Computed properties of Al4B2O (Cm)

Al4B2O was built from B6O (R-3m) by replacing 66.7% of the B by Al in an ordered pattern.

How was it computed?
We optimised the atoms and lattice with plane-wave r2SCAN in VASP, keeping the symmetry. For comparison we relaxed it with PBEsol (VASP) and the machine-learned potential MACE-MPA-0.

Computing times, on virtual CPUs of a shared Intel Xeon server
Method | k-points | One run
r2SCAN (VASP) | 6×6×6 | not given
r2SCAN (GPAW) | 6×6×6 | 7.8 min on 8 CPUs
PBEsol (VASP) | 6×6×6 | not given
SCAN (VASP) | 6×6×6 | not given
MACE-MPA-0 | n/a | under 1 s on 1 CPU
One run is the wall time to compute the 14-atom cell from scratch, at fixed geometry with those k-points, plus any analysis of its bands, orbitals and charges, which differs between methods.

The density of states is a broadened average over interpolated bands, and can be 20% or more from the value at the Fermi level itself.

Where are the atoms?
The crystal is monoclinic (Cm). Its primitive cell in extended XYZ format, in Å:
14
Lattice="5.3362 1.9268 3.3913 5.3593 -3.9183 0 5.3362 1.9268 -3.3913" pbc="T T T"
Al 10.016 1.694 0
Al 10.257 -0.85 1.557
Al 10.257 -0.85 -1.557
Al 5.863 0.749 1.475
Al 5.863 0.749 -1.475
Al 13.834 1.214 0
Al 7.417 -3.161 1.266
Al 7.417 -3.161 -1.266
B 5.754 -1.773 0
B 9.115 -2.553 -2.384
B 9.115 -2.553 2.384
B 12.242 2.545 0
O 5.994 -0.279 0
O 9.795 -0.059 0

What is known of its stability?
At 0 K, MACE-MPA-0 finds no imaginary vibration at the zone centre. Its r2SCAN energy of mixing from B6O and Al6O in the R-3m structure is +208 meV/atom.

What does the calculation predict?
Property | r2SCAN | PBEsol | MACE-MPA-0
Formation energy (eV/atom) | −0.391 | −0.297 | −0.386
Volume per atom (Å³) | 15.13 | 15.08 | 14.69
Bulk modulus (GPa) | n/a | n/a | 77
Density of states within 0.4 eV of E_F (states/eV per atom) | 0.06 | 0.12 | n/a

It has no band gap in r2SCAN.